Relaxed structures: Au2AgSn

In Au2AgSn, one Sn atom in 8 was replaced by As or Bi. All runs used one cell of 32 atoms, in which the atoms and the lattice relaxed.

Bi substituting for Sn in Au2AgSn (P-6m2), 1 in 8, relaxed in LDA (VASP) (doubtful):
{"group": "P-6m2", "cell": {"a": 8.339, "c": 11.0}, "sites": [["Ag", "2i", "2/3", "1/3", 0.2596], ["Ag", "6n", 0.1661, 0.3322, 0.2476], ["Au", "2h", "1/3", "2/3", 0.1273], ["Au", "2h", "1/3", "2/3", 0.3726], ["Au", "6n", 0.3288, 0.1644, 0.3736], ["Au", "6n", 0.3455, 0.1727, 0.1286], ["Bi", "1a", 0, 0, 0], ["Sn", "1b", 0, 0, 0.5], ["Sn", "3j", 0.0019, 0.5009, 0], ["Sn", "3k", 0.5002, 0.0004, 0.5]]}
